Relaxed structures: NiVO4

Films of NiVO4 with (110) faces were cut to different thicknesses. Each has the bulk's composition, and bare surfaces. Indices refer to the conventional cell of the ordered crystal (C2/c). The in-plane lattice was held at the bulk's, and all atoms relaxed.

The (110) surface of NiVO4 (C2/c), 4.5 Å film, spin-polarized, relaxed in r2SCAN:
12
Lattice="5.9661 -0.0993 0 -0.0814 4.8859 0 0 0 16.1866" pbc="T T F"
O 2.989 0.141 7.071
O 5.919 0.123 7.073
O 4.426 2.725 7.123
O 1.463 2.608 7.238
V 4.375 4.342 7.715
Ni -0.03 1.823 8.093
Ni 2.953 1.773 8.093
V 1.449 4.09 8.472
O 4.442 0.938 8.949
O 1.479 0.821 9.064
O -0.013 3.423 9.114
O 2.916 3.405 9.116

The (110) surface of NiVO4 (C2/c), 4.5 Å film, spin-polarized, relaxed in PBEsol:
12
Lattice="5.9537 -0.0749 0 -0.0614 4.8735 0 0 0 16.1866" pbc="T T F"
O 5.925 0.137 7.081
O 2.99 0.161 7.081
O 1.466 2.608 7.218
O 4.423 2.709 7.161
V 4.396 4.355 7.75
Ni -0.023 1.818 8.093
Ni 2.954 1.781 8.093
V 1.45 4.079 8.437
O 1.485 0.852 9.026
O 4.442 0.953 8.968
O -0.017 3.425 9.105
O 2.918 3.4 9.106

The (110) surface of NiVO4 (C2/c), 9.0 Å film, spin-polarized, relaxed in r2SCAN:
24
Lattice="5.9661 -0.0993 0 -0.0814 4.8859 0 0 0 20.7043" pbc="T T F"
O 3.048 0.281 6.965
O 1.268 2.505 7.049
O 5.725 0.321 7.075
O 4.331 2.812 7.112
V 4.253 4.429 7.676
Ni 2.74 1.931 7.95
Ni 5.883 1.863 8.054
O 4.45 1.054 9.138
O 0.011 3.506 9.146
O 2.836 3.575 9.139
O 1.437 0.981 9.202
V 1.407 4.278 9.748
V 4.468 1.091 10.956
O 4.438 4.388 11.502
O 3.039 1.794 11.566
O 5.864 1.862 11.559
O 1.425 4.315 11.566
Ni -0.008 3.506 12.65
Ni 3.135 3.438 12.755
V 1.622 0.939 13.028
O 0.231 0.162 13.629
O 1.544 2.557 13.592
O 2.909 0.202 13.739
O 4.607 2.864 13.655

The (110) surface of NiVO4 (C2/c), 9.0 Å film, spin-polarized, relaxed in PBEsol (doubtful):
24
Lattice="5.9537 -0.0749 0 -0.0614 4.8735 0 0 0 20.7043" pbc="T T F"
O 3.079 0.338 7.059
O 5.785 0.324 7.093
O 1.461 2.448 7.132
O 4.402 2.813 7.111
V 4.354 4.416 7.712
Ni 0.039 1.939 8.048
Ni 2.861 1.885 8.05
O 4.429 1.115 9.111
O 0.024 3.521 9.133
O 2.869 3.51 9.129
O 1.479 0.962 9.252
V 1.443 4.227 9.756
V 4.442 1.152 10.948
O 4.406 4.417 11.452
O 3.016 1.869 11.575
O 5.861 1.858 11.572
O 1.456 4.264 11.593
Ni 5.846 3.44 12.657
Ni 3.024 3.494 12.654
V 1.531 0.963 12.992
O 0.162 0.181 13.611
O 2.868 0.168 13.645
O 1.483 2.566 13.593
O 4.424 2.931 13.572

The (110) surface of NiVO4 (C2/c), 13.6 Å film, spin-polarized, relaxed in r2SCAN:
36
Lattice="5.9661 -0.0993 0 -0.0814 4.8859 0 0 0 25.222" pbc="T T F"
O 3.065 0.372 7.028
O 5.77 0.358 7.056
O 1.448 2.498 7.14
O 4.383 2.866 7.058
V 4.319 4.453 7.671
Ni 0.006 1.988 8.048
Ni 2.853 1.923 8.059
O 4.418 1.155 9.062
O -0.037 3.572 9.087
O 2.893 3.555 9.093
O 1.449 1.03 9.24
V 1.417 4.27 9.691
V 4.459 1.2 10.967
O 1.418 4.223 11.409
O 3.129 1.978 11.498
O 5.766 2.052 11.554
O 4.427 4.471 11.616
Ni -0.061 3.645 12.611
Ni 2.922 3.596 12.611
O 1.418 2.72 13.606
O 0.16 0.254 13.668
O 2.797 0.327 13.724
O 4.427 2.968 13.813
V 1.467 1.105 14.255
V 4.428 2.921 15.531
O 4.477 1.275 15.982
O 2.952 3.636 16.129
O 5.882 3.619 16.135
O 1.508 1.15 16.16
Ni 5.92 0.317 17.174
Ni 3.073 0.382 17.163
V 1.525 2.738 17.551
O 4.396 4.693 18.082
O 0.156 1.947 18.166
O 2.861 1.933 18.194
O 1.461 4.325 18.164

The (110) surface of NiVO4 (C2/c), 13.6 Å film, spin-polarized, relaxed in PBEsol:
36
Lattice="5.9537 -0.0749 0 -0.0614 4.8735 0 0 0 25.222" pbc="T T F"
O 3.073 0.373 7.072
O 5.778 0.359 7.098
O 4.397 2.843 7.09
O 1.454 2.486 7.163
V 4.35 4.439 7.716
Ni 2.862 1.92 8.075
Ni 0.025 1.97 8.07
O 4.422 1.155 9.096
O 2.902 3.543 9.115
O -0.026 3.561 9.108
O 1.464 1.025 9.264
V 1.431 4.248 9.713
V 4.441 1.216 10.981
O 3.124 2.031 11.527
O 1.434 4.2 11.457
O 5.753 2.056 11.556
O 4.41 4.463 11.647
Ni -0.046 3.636 12.611
Ni 2.931 3.598 12.611
O 1.452 2.733 13.575
O 0.17 0.267 13.666
O 2.799 0.292 13.695
O 4.428 2.997 13.765
V 1.483 1.108 14.242
V 4.431 2.949 15.509
O 4.46 1.298 15.958
O 1.502 1.168 16.127
O 5.888 3.636 16.114
O 2.96 3.654 16.107
Ni 3.062 0.403 17.147
Ni 5.898 0.353 17.152
V 1.512 2.758 17.506
O 0.145 1.964 18.124
O 1.465 4.354 18.132
O 4.408 4.711 18.059
O 2.85 1.95 18.15
